As2AlN3 (Cm)

This crystal was derived from In2AlN3 (Cm; itself made from InN by substitution) by replacing In by As.

The geometry is from PBEsol (VASP, 520 eV cutoff) under symmetry constraints.

Computing times, on virtual CPUs of a shared Intel Xeon server
Method | k-points | One run
PBEsol (VASP) | 10×10×5 | 4 min on 2 CPUs
One run is the wall time to compute the 12-atom cell from scratch, at fixed geometry with those k-points, plus any analysis of its bands, orbitals and charges, which differs between methods.

An atom moved by 1.8 Å as the cell relaxed, so its bonds may not be those that it was built with. The cell's proportions changed by 25% as it relaxed.

The crystal is monoclinic (Cm). Its primitive cell in extended XYZ format, in Å:
12
Lattice="0 -3.0432 0 -5.8288 1.5216 0.1688 2.0427 0 -8.8382" pbc="T T T"
N -2.133 0 -4.428
N -0.064 -1.522 -6.002
N -5.442 0 -1.258
N -4.568 -1.522 -3.64
N -3.512 -1.522 0.039
N 1.011 0 -8.481
Al -0.298 0 -5.071
Al 0.17 -1.522 -7.8
As -2.528 0 -8.263
As -3.932 0 -2.53
As -3.058 -1.522 -5.176
As -0.903 0 -1.442

Property | PBEsol
Band gap (eV) | 0.66
Formation energy (eV/atom) | −0.174
Volume per atom (Å³) | 12.98

In PBEsol the gap is nearly direct; the valence edge is mainly N p; the conduction edge is mainly As p and N p. In GPAW, PBEsol gives a formation energy of −0.117 eV/atom. The machine-learned potential MACE-MPA-0 has no result, as it relaxes the crystal to another structure.